Relaxed structures: MgSe

In MgSe, a fraction x of the Mg atoms was replaced by Be. Every composition used one cell of 8 atoms with 4 of these sites, and the atoms and the lattice relaxed.

MgSe (F-43m), relaxed in SOGGA (VASP):
{"group": "F-43m", "cell": {"a": 5.925}, "sites": [["Mg", "4a", 0, 0, 0], ["Se", "4d", 0.25, 0.25, 0.75]]}

Mg3BeSe4 (P-43m), relaxed in PBEsol (VASP):
{"group": "P-43m", "cell": {"a": 5.735}, "sites": [["Be", "1a", 0, 0, 0], ["Mg", "3c", 0, 0.5, 0.5], ["Se", "4e", 0.2287, 0.2287, 0.7713]]}

Mg3BeSe4 (P-43m), relaxed in SOGGA (VASP):
{"group": "P-43m", "cell": {"a": 5.722}, "sites": [["Be", "1a", 0, 0, 0], ["Mg", "3c", 0, 0.5, 0.5], ["Se", "4e", 0.2284, 0.2284, 0.7716]]}

MgBeSe2 (P-4m2), relaxed in PBEsol (VASP):
{"group": "P-4m2", "cell": {"a": 3.847, "c": 5.734}, "sites": [["Be", "1a", 0, 0, 0], ["Mg", "1c", 0.5, 0.5, 0.5], ["Se", "2g", 0, 0.5, 0.2114]]}

MgBeSe2 (P-4m2), relaxed in SOGGA (VASP):
{"group": "P-4m2", "cell": {"a": 3.833, "c": 5.731}, "sites": [["Be", "1a", 0, 0, 0], ["Mg", "1c", 0.5, 0.5, 0.5], ["Se", "2g", 0, 0.5, 0.2108]]}

MgBe3Se4 (P-43m), relaxed in SOGGA (VASP):
{"group": "P-43m", "cell": {"a": 5.332}, "sites": [["Be", "3c", 0, 0.5, 0.5], ["Mg", "1a", 0, 0, 0], ["Se", "4e", 0.268, 0.268, 0.732]]}

BeSe (F-43m), relaxed in SOGGA (VASP):
{"group": "F-43m", "cell": {"a": 5.12}, "sites": [["Be", "4a", 0, 0, 0], ["Se", "4d", 0.25, 0.25, 0.75]]}
